Orthorhombic Pd2Pt6Zr from first principles

This crystal was modelled from Pt8In (I4/mmm) by replacing 25% of the Pt by Pd in an ordered pattern, then replacing In by Zr.

Method
Structure relaxed by r2SCAN in our DFT code. Relaxed separately: the hybrid HSE06 (our DFT code) and the machine-learned potential PET-MAD-S 1.6.

Computing times, on virtual CPUs of a shared AMD EPYC server
Method | k-points | One run
r2SCAN (our DFT code) | 9×9×9 | 4.2 min on 1 CPU
r2SCAN (VASP) | 9×9×9 | not given
TASK (VASP) | 9×9×9 | not given
r2SCAN+SOC (our DFT code) | 9×9×9 | 1.8 min on 4 CPUs
HSE06 (our DFT code) | 9×9×9 | 92 s on 16 CPUs
PET-MAD-S 1.6 | n/a | under 1 s on 1 CPU
One run is the wall time to compute the 9-atom cell from scratch, at fixed geometry with those k-points, plus any analysis of its bands, orbitals and charges, which differs between methods.

HSE06 tends to make a metal's bands too wide and its moments too large, so a GGA is often nearer to measurement. The density of states is a broadened average over interpolated bands, and can be 20% or more from the value at the Fermi level itself.

Structure
The crystal is orthorhombic (Imm2). Its primitive cell in extended XYZ format, in Å:
9
Lattice="-4.2224 4.2253 -1.9684 4.2224 -4.2253 -1.9684 -4.2224 -4.2253 1.9684" pbc="T T T"
Zr 0 -0.007 0
Pd -2.827 -2.821 0
Pd -5.618 -2.821 0
Pt -1.404 -1.396 -1.968
Pt -2.819 -5.621 0
Pt 0 -2.81 0
Pt 0 -5.647 0
Pt -2.806 -0.002 0
Pt -5.639 -0.002 0

Stability
At 0 K, PET-MAD-S 1.6 finds no imaginary vibration in a supercell of 72 atoms.

Properties
Property | r2SCAN | HSE06 | PET-MAD-S 1.6
Formation energy (eV/atom) | −0.539 | −0.608 | −0.517
Volume per atom (Å³) | 15.61 | 15.47 | 15.72
Bulk modulus (GPa) | n/a | n/a | 194
Density of states at E_F (states/eV per atom) | 0.85 | 0.65 | n/a

It has no band gap in r2SCAN, and the states at the Fermi level are mainly Pt d and Pd d. It has none in HSE06 either.